Sc3InBN5 (Imm2)

Sc3InBN5 was derived from Sc3InAlN5 (Imm2; itself made from ScN by substitution) by replacing Al by B.

How was it computed?
We optimised the atoms and lattice with plane-wave r2SCAN in our DFT code, keeping the symmetry. For comparison we relaxed it with PBEsol (our DFT code) and the machine-learned potential PET-OMAD-S.

Computing times, on virtual CPUs of a shared AMD EPYC server
Method | k-points | One run
r2SCAN (our DFT code) | 8×8×8 | 99 s on 1 CPU
PBEsol (our DFT code) | 8×8×8 | 54 s on 1 CPU
r2SCAN+SOC (our DFT code) | 8×8×8 | 2 min on 2 CPUs
TASK (VASP) | 8×8×8 | not given
PET-OMAD-S | n/a | under 1 s on 1 CPU
One run is the wall time to compute the 10-atom cell from scratch, at fixed geometry with those k-points, plus any analysis of its bands, orbitals and charges, which differs between methods.

A machine-learned potential finds that this structure, once disturbed, distorts and gains at least 368 meV per atom.

Where are the atoms?
data_Sc3InBN5
_symmetry_space_group_name_H-M 'Imm2'
_symmetry_Int_Tables_number 44
_cell_length_a 3.125
_cell_length_b 4.213
_cell_length_c 17.34
_cell_angle_alpha 90
_cell_angle_beta 90
_cell_angle_gamma 90
loop_
_atom_site_label
_atom_site_fract_x
_atom_site_fract_y
_atom_site_fract_z
N1 0 0.5 0.1836
N2 0.5 0 0.2817
N3 0 0.5 0.4078
N4 0.5 0 0.4721
N5 0.5 0 0.0846
B1 0 0 0.4406
Sc1 0 0 0.9992
Sc2 0 0 0.6091
Sc3 0 0 0.2049
In1 0 0 0.8165

What is known of its stability?
At 0 K, r2SCAN finds it unstable, with imaginary vibration at the zone centre (down to 714i cm⁻¹).

What does the calculation predict?
Method | Band gap (eV) | Formation energy (eV/atom) | Volume per atom (Å³) | Harmonic-mean electron mass (m_e)
r2SCAN | 0.71 | −0.900 | 11.42 | 1.557
PBEsol | 0.46 | −0.833 | 11.21 | n/a
PET-OMAD-S | n/a | −0.863 | 10.99 | n/a

In r2SCAN the gap is indirect; the valence edge is mainly N p; the conduction edge is mainly B p and B s. TASK in the program VASP disagrees on the band gap, giving 1.07 eV. The hybrid HSE06 in our DFT code has no result, as it relaxes the crystal to another structure.